Relaxed structures: SnSi3C2Ge2

Films of SnSi3C2Ge2 with (110) faces were cut to different thicknesses. Each has the bulk's composition, and bare surfaces. Indices refer to the conventional cell of the ordered crystal (Fmm2). The in-plane lattice was held at the bulk's, and all atoms relaxed.

The (110) surface of SnSi3C2Ge2 (Fmm2), 4.9 Å film, relaxed in r2SCAN:
16
Lattice="5.0102 0 0 0 10.6201 0 0 0 17.5625" pbc="T T F"
Sn 3.346 0.416 6.979
Ge 0.43 7.505 7.002
C 1.697 6.104 7.056
Si 0.781 4.69 7.722
Si 3.325 6.564 7.852
Ge 1.8 2.564 7.982
Si 1.186 9.48 8.071
C 4.277 5.156 8.697
C 4.804 10.466 8.866
Si 2.885 4.17 9.492
Ge 2.271 7.875 9.581
Si 0.746 1.254 9.71
Si 3.29 10 9.841
C 2.375 0.794 10.506
Ge 3.642 2.195 10.56
Sn 0.725 5.726 10.584

The (110) surface of SnSi3C2Ge2 (Fmm2), 4.9 Å film, relaxed in PBEsol:
16
Lattice="5.0185 0 0 0 10.5945 0 0 0 17.5625" pbc="T T F"
Sn 3.4 0.402 7.008
C 1.712 6.091 7.039
Ge 0.444 7.502 7.038
Si 0.793 4.672 7.706
Si 3.336 6.552 7.843
Ge 1.822 2.534 7.981
Si 1.208 9.484 8.081
C 4.287 5.14 8.682
C 4.81 10.437 8.881
Si 2.87 4.187 9.481
Ge 2.256 7.831 9.581
Si 0.742 1.255 9.72
Si 3.284 9.97 9.856
C 2.366 0.794 10.523
Ge 3.634 2.205 10.525
Sn 0.678 5.7 10.555

The (110) surface of SnSi3C2Ge2 (Fmm2), 7.4 Å film, relaxed in r2SCAN:
24
Lattice="5.0102 0 0 0 10.6201 0 0 0 20.0163" pbc="T T F"
Ge 4.506 8.024 6.303
Sn 3.372 0.599 7.026
Si 0.819 9.786 7.639
Si 4.027 6.047 7.652
C 2.243 6.033 7.758
Ge 2.549 8.071 7.907
Si 1.3 4.553 8.133
Ge 2.311 2.489 8.558
C 4.756 5.006 8.97
C 4.845 10.473 9.075
Si 1.044 1.008 10.008
Si 3.549 3.979 10.008
Sn 1.044 6.736 10.008
Si 3.549 9.488 10.008
C 2.254 10.473 10.941
C 2.342 5.006 11.047
Ge 4.787 2.489 11.458
Si 0.788 4.553 11.883
Ge 4.549 8.071 12.109
C 4.855 6.033 12.258
Si 3.071 6.047 12.364
Si 1.27 9.786 12.378
Sn 3.727 0.599 12.99
Ge 2.593 8.024 13.713

The (110) surface of SnSi3C2Ge2 (Fmm2), 7.4 Å film, relaxed in PBEsol:
24
Lattice="5.0185 0 0 0 10.5945 0 0 0 20.0163" pbc="T T F"
Ge 4.585 8.016 6.307
Sn 3.424 0.539 7.073
Si 4.081 6.029 7.673
Si 0.857 9.766 7.674
C 2.284 6.043 7.794
Ge 2.602 8.064 7.906
Si 1.349 4.553 8.194
Ge 2.335 2.463 8.542
C 4.79 4.988 9.004
C 4.851 10.447 9.088
Si 1.046 1.011 10.008
Si 3.555 3.968 10.008
Sn 1.046 6.788 10.008
Si 3.555 9.444 10.008
C 2.259 10.447 10.928
C 2.32 4.988 11.012
Ge 4.775 2.463 11.475
Si 0.743 4.553 11.823
Ge 4.508 8.064 12.11
C 4.826 6.043 12.223
Si 3.029 6.029 12.343
Si 1.235 9.766 12.342
Sn 3.686 0.539 12.943
Ge 2.525 8.016 13.71

The (110) surface of SnSi3C2Ge2 (Fmm2), 9.8 Å film, relaxed in r2SCAN:
32
Lattice="5.0102 0 0 0 10.6201 0 0 0 22.4701" pbc="T T F"
Ge 4.608 7.969 6.25
Sn 3.429 0.821 6.998
Si 0.806 9.853 7.443
Ge 2.586 8.134 7.771
Si 4.236 6.121 7.891
Si 1.297 4.629 8.036
C 2.428 6.109 8.12
Ge 2.471 2.636 8.736
C 4.839 10.522 8.911
C 4.977 5.123 9.264
Si 3.534 9.422 9.72
Si 1.095 0.901 9.893
Sn 1.61 6.327 10.229
Si 3.835 4.055 10.258
C 2.29 10.347 10.882
Ge 4.808 7.922 11.137
Ge 0.307 2.612 11.333
C 2.825 5.037 11.588
Sn 3.506 1.017 12.241
Si 1.28 9.365 12.212
Si 4.02 6.211 12.577
Si 1.581 4.112 12.75
C 0.138 10.433 13.206
C 0.277 5.212 13.559
Ge 2.645 7.946 13.734
C 2.687 0.799 14.35
Si 3.818 9.939 14.435
Si 0.88 0.811 14.579
Ge 2.529 2.824 14.699
Si 4.309 4.543 15.027
Sn 1.686 6.131 15.472
Ge 0.507 2.659 16.22

The (110) surface of SnSi3C2Ge2 (Fmm2), 9.8 Å film, relaxed in PBEsol:
32
Lattice="5.0185 0 0 0 10.5945 0 0 0 22.4701" pbc="T T F"
Ge 4.664 7.941 6.263
Sn 3.406 0.787 7.043
Si 0.795 9.844 7.462
Ge 2.569 8.103 7.732
Si 4.295 6.15 7.958
Si 1.347 4.62 8.106
C 2.476 6.099 8.156
Ge 2.495 2.617 8.798
C 4.801 10.495 8.916
C 0.014 5.137 9.324
Si 3.484 9.385 9.691
Si 1.069 0.867 9.89
Si 3.882 4.048 10.292
Sn 1.682 6.361 10.285
C 2.258 10.299 10.856
Ge 4.745 7.894 11.132
Ge 0.379 2.597 11.338
C 2.865 5.001 11.614
Sn 3.442 1.064 12.185
Si 1.242 9.345 12.178
Si 4.055 6.164 12.58
Si 1.639 4.088 12.779
C 0.091 10.434 13.146
C 0.323 5.198 13.555
Ge 2.629 7.915 13.672
C 2.648 0.802 14.314
Si 3.777 9.917 14.364
Si 0.828 0.853 14.512
Ge 2.555 2.806 14.738
Si 4.329 4.547 15.008
Sn 1.717 6.084 15.427
Ge 0.46 2.644 16.207

The (110) surface of SnSi3C2Ge2 (Fmm2), 12.3 Å film, relaxed in r2SCAN:
40
Lattice="5.0102 0 0 0 10.6201 0 0 0 24.9239" pbc="T T F"
Ge 4.232 8.086 6.103
Sn 3.365 0.783 7.487
Si 1.161 4.851 7.72
Si 4.234 6.139 7.72
Si 0.481 9.216 7.72
Ge 2.598 8.323 7.948
C 2.441 6.215 8.082
Ge 2.483 2.974 8.568
C 4.971 10.455 9.013
C 0.015 5.275 9.206
Si 1.455 0.763 9.762
Si 3.671 9.427 9.945
Si 3.885 4.157 10.125
Sn 1.66 6.342 10.141
Ge 0.436 2.599 10.954
C 2.546 10.445 11.112
Ge 0.082 8.021 11.291
C 2.87 5.063 11.487
Sn 4.071 0.988 12.462
Si 1.566 4.039 12.462
Si 4.071 6.164 12.462
Si 1.566 9.489 12.462
C 0.262 5.063 13.437
Ge 3.05 8.021 13.633
C 0.586 10.445 13.812
Ge 2.697 2.599 13.97
Si 4.258 4.157 14.799
Sn 1.472 6.342 14.783
Si 4.472 9.427 14.978
Si 1.677 0.763 15.162
C 3.117 5.275 15.718
C 3.171 10.455 15.911
Ge 0.649 2.974 16.356
C 0.691 6.215 16.842
Ge 0.534 8.323 16.976
Si 1.971 4.851 17.204
Si 3.909 6.139 17.204
Si 2.651 9.216 17.204
Sn 4.777 0.783 17.437
Ge 3.91 8.086 18.821

The (110) surface of SnSi3C2Ge2 (Fmm2), 12.3 Å film, relaxed in PBEsol:
40
Lattice="5.0185 0 0 0 10.5945 0 0 0 24.9239" pbc="T T F"
Ge 4.211 8.084 6.093
Sn 3.357 0.756 7.534
Si 1.155 4.847 7.735
Si 4.235 6.16 7.748
Si 0.447 9.175 7.754
Ge 2.585 8.314 7.968
C 2.435 6.205 8.101
Ge 2.423 2.953 8.62
C 4.959 10.427 9.046
C 0.007 5.276 9.224
Si 1.464 0.721 9.762
Si 3.652 9.404 9.963
Si 3.876 4.152 10.129
Sn 1.663 6.337 10.163
Ge 0.449 2.599 10.928
C 2.544 10.426 11.129
Ge 0.06 8.007 11.309
C 2.869 5.043 11.496
Sn 4.078 0.985 12.462
Si 1.569 4.023 12.462
Si 4.078 6.13 12.462
Si 1.569 9.47 12.462
C 0.269 5.043 13.428
Ge 3.078 8.007 13.615
C 0.594 10.426 13.795
Ge 2.689 2.599 13.996
Si 4.28 4.152 14.795
Sn 1.474 6.337 14.761
Si 4.504 9.404 14.961
Si 1.674 0.721 15.162
C 3.13 5.276 15.7
C 3.197 10.427 15.878
Ge 0.715 2.953 16.304
C 0.703 6.205 16.823
Ge 0.553 8.314 16.956
Si 1.983 4.847 17.189
Si 3.921 6.16 17.176
Si 2.691 9.175 17.17
Sn 4.799 0.756 17.39
Ge 3.945 8.084 18.831
